Relaxed structures: Ca4PBiO

In Ca4PBiO, every Bi atom was replaced by As or Sb. Each began in the structure of Ca4PBiO, and the atoms and the lattice relaxed within its symmetry.

Ca4PBiO (I4mm), relaxed in r2SCAN (VASP):
{"group": "I4mm", "cell": {"a": 4.596, "c": 16.242}, "sites": [["Bi", "2a", 0, 0, 0.1964], ["Ca", "2a", 0, 0, 0.6471], ["Ca", "2a", 0, 0, 0.9998], ["Ca", "4b", 0, 0.5, 0.3445], ["O", "2a", 0, 0, 0.858], ["P", "2a", 0, 0, 0.4687]]}

Ca4PBiO (I4mm), relaxed in PBEsol (Quantum ESPRESSO):
{"group": "I4mm", "cell": {"a": 4.543, "c": 16.107}, "sites": [["Bi", "2a", 0, 0, 0.1963], ["Ca", "2a", 0, 0, 0.6464], ["Ca", "2a", 0, 0, 0.9996], ["Ca", "4b", 0, 0.5, 0.3447], ["O", "2a", 0, 0, 0.8589], ["P", "2a", 0, 0, 0.4684]]}

Ca4PBiO (I4mm), relaxed in mBEEF (VASP):
{"group": "I4mm", "cell": {"a": 4.628, "c": 16.34}, "sites": [["Bi", "2a", 0, 0, 0.1962], ["Ca", "2a", 0, 0, 0.0005], ["Ca", "2a", 0, 0, 0.646], ["Ca", "4b", 0, 0.5, 0.3448], ["O", "2a", 0, 0, 0.8581], ["P", "2a", 0, 0, 0.4684]]}

Ca4PAsO (I4mm), relaxed in r2SCAN (VASP):
{"group": "I4mm", "cell": {"a": 4.521, "c": 15.259}, "sites": [["As", "2a", 0, 0, 0.1994], ["Ca", "2a", 0, 0, 0.0067], ["Ca", "2a", 0, 0, 0.6612], ["Ca", "4b", 0, 0.5, 0.3386], ["O", "2a", 0, 0, 0.8422], ["P", "2a", 0, 0, 0.4723]]}

Ca4PAsO (I4mm), relaxed in mBEEF (VASP):
{"group": "I4mm", "cell": {"a": 4.551, "c": 15.346}, "sites": [["As", "2a", 0, 0, 0.1994], ["Ca", "2a", 0, 0, 0.0074], ["Ca", "2a", 0, 0, 0.6607], ["Ca", "4b", 0, 0.5, 0.3385], ["O", "2a", 0, 0, 0.8421], ["P", "2a", 0, 0, 0.4721]]}

Ca4PSbO (I4mm), relaxed in r2SCAN (VASP):
{"group": "I4mm", "cell": {"a": 4.578, "c": 16.04}, "sites": [["Ca", "2a", 0, 0, 0.0006], ["Ca", "2a", 0, 0, 0.65], ["Ca", "4b", 0, 0.5, 0.3432], ["O", "2a", 0, 0, 0.8555], ["P", "2a", 0, 0, 0.4695], ["Sb", "2a", 0, 0, 0.197]]}

Ca4PSbO (I4mm), relaxed in mBEEF (VASP):
{"group": "I4mm", "cell": {"a": 4.609, "c": 16.134}, "sites": [["Ca", "2a", 0, 0, 0.0012], ["Ca", "2a", 0, 0, 0.6496], ["Ca", "4b", 0, 0.5, 0.3434], ["O", "2a", 0, 0, 0.8551], ["P", "2a", 0, 0, 0.4693], ["Sb", "2a", 0, 0, 0.1968]]}
